TaSn2S6 (P-3m1)

This crystal was derived from TaSn2Se6 (P-3m1; itself made from SnSe2 by substitution) by replacing Se by S.

How was it computed?
PBE+D3(BJ): plane-wave DFT (VASP), gave the structure

Computing times, on virtual CPUs of a shared server
Method | k-points | One run
PBE+D3(BJ) (VASP) | 10×10×2 | 2.3 min on 1 CPU
r2SCAN+rVV10 (VASP) | 10×10×2 | 9.9 min on 2 CPUs
One run is the wall time to compute the 9-atom cell from scratch, at fixed geometry with those k-points, plus any analysis of its bands, orbitals and charges, which differs between methods.

The density of states is a broadened average over interpolated bands, and can be 20% or more from the value at the Fermi level itself. The formation energy's elemental references include the S8 molecule.

Where are the atoms?
The crystal is trigonal (P-3m1). Its primitive cell in JSON:
{"lattice_angstrom": [[1.7775, 3.0787, 0.0], [-3.555, 0.0, 0.0], [0.0, 0.0, 17.3861]], "species": ["S", "S", "S", "S", "S", "S", "Sn", "Sn", "Ta"], "fractional": [[0.3333, 0.6667, 0.2418], [0.6667, 0.3333, 0.0831], [0.3333, 0.6667, 0.5836], [0.6667, 0.3333, 0.4164], [0.3333, 0.6667, 0.9169], [0.6667, 0.3333, 0.7582], [0.0, 0.0, 0.3291], [0.0, 0.0, 0.6709], [0.0, 0.0, 0.0]]}

What does the calculation predict?
Property | PBE+D3(BJ)
Formation energy (eV/atom) | −0.693
Volume per atom (Å³) | 21.14
Density of states at E_F (states/eV per atom) | 0.23

It has no band gap in PBE+D3(BJ), and the states at the Fermi level are mainly Ta d.